Relaxed structures: Pd3CuGa2

Films of Pd3CuGa2 with (110) faces were cut to different thicknesses. Each has the bulk's composition, and bare surfaces. The in-plane lattice was held at the bulk's, and all atoms relaxed.

The (110) surface of Pd3CuGa2 (P4/mmm), 4.4 Å film, relaxed in r2SCAN:
12
Lattice="8.5426 0 0 0 4.437 0 0 0 15.2143" pbc="T T F"
Ga 1.509 0 6.387
Ga 7.033 0 6.387
Cu 4.271 0 6.514
Pd 0 2.219 6.602
Pd 2.811 2.219 6.614
Pd 5.732 2.219 6.614
Pd 0 0 8.612
Pd 2.811 0 8.6
Pd 5.732 0 8.6
Cu 4.271 2.219 8.7
Ga 1.509 2.219 8.827
Ga 7.033 2.219 8.827

The (110) surface of Pd3CuGa2 (P4/mmm), 4.4 Å film, relaxed in PBEsol:
12
Lattice="8.476 0 0 0 4.4217 0 0 0 15.2143" pbc="T T F"
Ga 1.504 0 6.381
Ga 6.972 0 6.381
Cu 4.238 0 6.495
Pd 0 2.211 6.624
Pd 2.799 2.211 6.626
Pd 5.677 2.211 6.626
Pd 0 0 8.591
Pd 2.799 0 8.588
Pd 5.677 0 8.588
Cu 4.238 2.211 8.72
Ga 1.504 2.211 8.833
Ga 6.972 2.211 8.833

The (110) surface of Pd3CuGa2 (P4/mmm), 6.6 Å film, relaxed in r2SCAN:
18
Lattice="8.5426 0 0 0 4.437 0 0 0 17.4286" pbc="T T F"
Ga 1.534 0 6.343
Ga 7.009 0 6.343
Cu 4.271 0 6.534
Pd 0 2.219 6.613
Pd 2.813 2.219 6.599
Pd 5.73 2.219 6.599
Pd 0 0 8.714
Pd 2.844 0 8.714
Pd 5.698 0 8.714
Ga 1.489 2.219 8.714
Cu 4.271 2.219 8.714
Ga 7.054 2.219 8.714
Pd 0 2.219 10.815
Pd 2.813 2.219 10.829
Pd 5.73 2.219 10.829
Cu 4.271 0 10.895
Ga 1.534 0 11.086
Ga 7.009 0 11.086

The (110) surface of Pd3CuGa2 (P4/mmm), 6.6 Å film, relaxed in PBEsol:
18
Lattice="8.476 0 0 0 4.4217 0 0 0 17.4286" pbc="T T F"
Ga 1.525 0 6.354
Ga 6.951 0 6.354
Cu 4.238 0 6.536
Pd 0 2.211 6.624
Pd 2.799 2.211 6.604
Pd 5.677 2.211 6.604
Pd 0 0 8.714
Pd 2.826 0 8.714
Pd 5.65 0 8.714
Ga 1.483 2.211 8.714
Cu 4.238 2.211 8.714
Ga 6.993 2.211 8.714
Pd 0 2.211 10.804
Pd 2.799 2.211 10.824
Pd 5.677 2.211 10.824
Cu 4.238 0 10.893
Ga 1.525 0 11.075
Ga 6.951 0 11.075

The (110) surface of Pd3CuGa2 (P4/mmm), 8.9 Å film, relaxed in r2SCAN:
24
Lattice="8.5426 0 0 0 4.437 0 0 0 19.6429" pbc="T T F"
Ga 1.538 0 6.318
Ga 7.005 0 6.318
Cu 4.271 0 6.511
Pd 2.818 2.219 6.595
Pd 5.724 2.219 6.595
Pd 0 2.219 6.659
Pd 0 0 8.749
Pd 2.844 0 8.708
Pd 5.699 0 8.708
Ga 1.518 2.219 8.733
Cu 4.271 2.219 8.741
Ga 7.025 2.219 8.733
Ga 1.518 0 10.91
Cu 4.271 0 10.902
Ga 7.025 0 10.91
Pd 0 2.219 10.894
Pd 2.844 2.219 10.935
Pd 5.699 2.219 10.935
Pd 0 0 12.984
Pd 2.818 0 13.048
Pd 5.724 0 13.048
Cu 4.271 2.219 13.132
Ga 1.538 2.219 13.325
Ga 7.005 2.219 13.325

The (110) surface of Pd3CuGa2 (P4/mmm), 8.9 Å film, relaxed in PBEsol:
24
Lattice="8.476 0 0 0 4.4217 0 0 0 19.6429" pbc="T T F"
Ga 1.528 0 6.332
Ga 6.948 0 6.332
Cu 4.238 0 6.509
Pd 2.807 2.211 6.613
Pd 5.669 2.211 6.613
Pd 0 2.211 6.671
Pd 0 0 8.744
Pd 2.825 0 8.703
Pd 5.651 0 8.703
Ga 1.508 2.211 8.743
Ga 6.968 2.211 8.743
Cu 4.238 2.211 8.759
Ga 1.508 0 10.9
Cu 4.238 0 10.884
Ga 6.968 0 10.9
Pd 0 2.211 10.899
Pd 2.825 2.211 10.94
Pd 5.651 2.211 10.94
Pd 0 0 12.972
Pd 2.807 0 13.03
Pd 5.669 0 13.03
Cu 4.238 2.211 13.134
Ga 1.528 2.211 13.311
Ga 6.948 2.211 13.311
